Crystal record: TlGaBi2 (P-4m2)

TlGaBi2 was modelled from InGaBi2 (P-4m2; itself made from InBi by substitution) by replacing In by Tl.

Method
VASP relaxed the cell in PBEsol, with PBE PAW potentials (Ga_d, Tl_d, Bi_d), a 450 eV cutoff, Gaussian smearing of 0.1 eV.

Computing times, on virtual CPUs of a shared server
Method | k-points | One run
PBEsol (VASP) | 8×8×8 | 1.7 min on 1 CPU
TPSS (VASP) | 8×8×8 | 5.2 min on 1 CPU
One run is the wall time to compute the 4-atom cell from scratch, at fixed geometry with those k-points, plus any analysis of its bands, orbitals and charges, which differs between methods.

The density of states is a broadened average over interpolated bands, and can be 20% or more from the value at the Fermi level itself. The orbitals' densities at the program's own Fermi level add up to more than the PBEsol density of states. Two such values in three are over 10% too low, and some by half. The Fermi velocity is from interpolated bands, which at times puts it 10 to 20% too low.

Structure
The crystal is tetragonal (P-4m2). Its primitive cell in JSON:
{"lattice_angstrom": [[4.7837, 0.0, 0.0], [0.0, 4.7837, 0.0], [0.0, 0.0, 4.85]], "species": ["Ga", "Tl", "Bi", "Bi"], "fractional": [[0.0, 0.0, 0.0], [0.5, 0.5, 0.0], [0.5, 0.0, 0.4479], [0.0, 0.5, 0.5521]]}

Properties
Formation energy (eV/atom): PBEsol gives 0.064
Volume per atom (Å³): PBEsol gives 27.75
Density of states at E_F (states/eV per atom): PBEsol gives 0.30
Highest phonon at Γ (cm⁻¹): PBEsol gives 86
Mean Fermi velocity (10⁵ m/s): PBEsol gives 6.3

It has no band gap in PBEsol. With 10×10×10 k-points in place of 8×8×8, PBEsol gives a density of states at E_F of 0.37 states/eV per atom.

Stability
At 0 K, PBEsol finds no imaginary vibration at the zone centre. Local-orbital vdW-DF-cx in the program SIESTA and the machine-learned potential MACE-MPA-0 relax the crystal into a higher symmetry, or very nearly so. In PBEsol it is unstable against its elements.